Relaxed structures: CaV2O5

In CaV2O5, one Ca atom in 4 was replaced by In, Sb or La. All runs used one cell of 32 atoms, in which the atoms and the lattice relaxed.

In substituting for Ca in CaV2O5 (Pmmn), 1 in 4, spin-polarized, relaxed in PBEsol:
32
Lattice="3.5987 0 4.9043 3.5987 0 -4.9043 -3.5987 11.2536 -0.0001" pbc="T T T"
Ca 1.799 5.627 -4.118
V 1.799 1.722 -2.979
V 1.799 9.532 -2.979
O 1.799 3.624 -2.459
O 1.799 7.63 -2.459
O 3.609 1.968 -2.34
O -0.01 9.285 -2.34
O 1.799 0.007 -2.219
O 1.799 11.247 -2.219
V 3.649 3.887 -1.917
V -0.05 7.366 -1.917
Ca 3.599 0 -0.737
O -0.252 4.099 -0.309
O 3.851 4.099 -0.309
O -0.252 7.155 -0.309
O 3.851 7.155 -0.309
O 1.799 1.4 0.265
O 5.398 1.419 0.302
O -1.799 9.835 0.302
O 1.799 9.854 0.265
In 1.799 5.628 0.576
V 1.799 1.698 1.891
V 1.799 9.556 1.891
O 1.799 3.622 2.264
O -0.026 5.627 2.315
O 3.625 5.627 2.315
O 1.799 7.632 2.264
O 3.589 1.968 2.565
O 0.01 9.285 2.565
V 3.549 3.887 2.987
V 0.05 7.366 2.987
Ca 3.599 0 4.167

Sb substituting for Ca in CaV2O5 (Pmmn), 1 in 4, spin-polarized, relaxed in PBEsol:
32
Lattice="3.5747 -0.0003 4.857 3.5747 0.0003 -4.857 -3.5747 11.2724 -0.0008" pbc="T T T"
Ca 1.787 5.637 -4.095
V 1.787 1.745 -2.965
V 1.787 9.528 -2.966
O 1.787 3.669 -2.478
O 1.787 7.604 -2.478
O 3.592 1.982 -2.285
O -0.017 9.291 -2.286
O 1.787 0.01 -2.247
O 1.787 11.263 -2.248
V 3.608 3.87 -1.863
V -0.034 7.403 -1.864
Ca 3.575 0 -0.74
O -0.147 4.17 -0.231
O 3.721 4.17 -0.231
O -0.148 7.103 -0.233
O 3.723 7.103 -0.233
O 1.787 1.404 0.231
O 1.787 9.869 0.23
O 5.362 1.43 0.262
O -1.787 9.842 0.261
Sb 1.787 5.634 0.852
V 1.787 1.708 1.858
V 1.787 9.564 1.857
O 1.787 3.707 2.132
O 1.787 7.565 2.132
O 0.119 5.636 2.185
O 3.455 5.636 2.185
O 3.557 1.981 2.572
O 0.017 9.291 2.571
V 3.541 3.87 2.994
V 0.034 7.403 2.993
Ca 3.575 0 4.117

La substituting for Ca in CaV2O5 (Pmmn), 1 in 4, spin-polarized, relaxed in PBEsol:
32
Lattice="3.5912 0.0005 4.8975 3.5912 -0.0005 -4.8975 -3.5912 11.2589 0.001" pbc="T T T"
Ca 1.796 5.629 -4.155
V 1.796 1.721 -2.991
V 1.796 9.537 -2.989
O 1.796 3.628 -2.53
O 1.796 7.63 -2.529
O 3.6 1.975 -2.324
O -0.009 9.283 -2.323
O 1.796 0.001 -2.233
O 5.387 -0.001 -2.233
V 3.601 3.877 -1.898
V -0.01 7.381 -1.898
Ca 3.591 0 -0.742
O -0.063 4.196 -0.238
O 3.654 4.196 -0.238
O -0.064 7.062 -0.237
O 3.655 7.062 -0.237
O 1.796 1.409 0.26
O 5.387 1.418 0.278
O -1.796 9.843 0.279
O 1.796 9.852 0.261
La 1.796 5.63 0.636
V 1.796 1.711 1.889
V 1.796 9.548 1.89
O 1.796 3.653 2.253
O -0.01 5.629 2.256
O 3.601 5.629 2.256
O 1.796 7.606 2.251
O 3.582 1.975 2.573
O 0.009 9.284 2.574
V 3.581 3.878 2.999
V 0.01 7.381 2.999
Ca 3.591 0 4.155
